Relaxed structures: Mg2SiO4

The amount of Ga in Mg2SiO4 was varied, by putting it in place of one Si atom in cells of 56 and 28 atoms. In each cell the atoms and the lattice relaxed.

Mg2SiO4 (Fd-3m), relaxed in LAK (VASP):
{"group": "Fd-3m", "origin": 2, "cell": {"a": 8.067}, "sites": [["Mg", "16c", 0, 0, 0], ["O", "32e", 0.0058, 0.0058, 0.7442], ["Si", "8b", 0.125, 0.125, 0.625]]}

Ga substituting for Si in Mg2SiO4 (Fd-3m), 12.5% Ga, spin-polarized, relaxed in PBEsol (VASP):
{"group": "P-43m", "cell": {"a": 8.118}, "sites": [["Ga", "1a", 0, 0, 0], ["Mg", "4e", 0.375, 0.375, 0.375], ["Mg", "12i", 0.1266, 0.1266, 0.3764], ["O", "4e", 0.1323, 0.1323, 0.1323], ["O", "4e", 0.3694, 0.3694, 0.6306], ["O", "12i", 0.1201, 0.3821, 0.3821], ["O", "12i", 0.1307, 0.1307, 0.6308], ["Si", "3c", 0, 0.5, 0.5], ["Si", "4e", 0.2501, 0.2501, 0.7499]]}

Ga substituting for Si in Mg2SiO4 (Fd-3m), 12.5% Ga, spin-polarized, relaxed in LAK (VASP):
{"group": "P-43m", "cell": {"a": 8.113}, "sites": [["Ga", "1a", 0, 0, 0], ["Mg", "4e", 0.3751, 0.3751, 0.3751], ["Mg", "12i", 0.127, 0.127, 0.3768], ["O", "4e", 0.1332, 0.1332, 0.1332], ["O", "4e", 0.3689, 0.3689, 0.6311], ["O", "12i", 0.1197, 0.3826, 0.3826], ["O", "12i", 0.1311, 0.1311, 0.6314], ["Si", "3c", 0, 0.5, 0.5], ["Si", "4e", 0.2501, 0.2501, 0.7499]]}

Ga substituting for Si in Mg2SiO4 (Fd-3m), 25% Ga, spin-polarized, relaxed in PBEsol (VASP):
{"group": "P-4m2", "cell": {"a": 5.761, "c": 8.171}, "sites": [["Ga", "1d", 0, 0, 0.5], ["Mg", "4j", 0, 0.254, 0.8776], ["Mg", "4k", 0.2517, 0.5, 0.6292], ["O", "4j", 0, 0.2603, 0.6339], ["O", "4j", 0, 0.2618, 0.1321], ["O", "4k", 0.2373, 0.5, 0.3702], ["O", "4k", 0.2627, 0.5, 0.8838], ["Si", "1b", 0.5, 0.5, 0], ["Si", "2g", 0, 0.5, 0.2512]]}

Ga substituting for Si in Mg2SiO4 (Fd-3m), 25% Ga, spin-polarized, relaxed in LAK (VASP):
{"group": "P-4m2", "cell": {"a": 5.763, "c": 8.17}, "sites": [["Ga", "1d", 0, 0, 0.5], ["Mg", "4j", 0, 0.255, 0.8784], ["Mg", "4k", 0.253, 0.5, 0.6303], ["O", "4j", 0, 0.2622, 0.6347], ["O", "4j", 0, 0.2624, 0.133], ["O", "4k", 0.2365, 0.5, 0.3698], ["O", "4k", 0.2636, 0.5, 0.8846], ["Si", "1b", 0.5, 0.5, 0], ["Si", "2g", 0, 0.5, 0.2517]]}
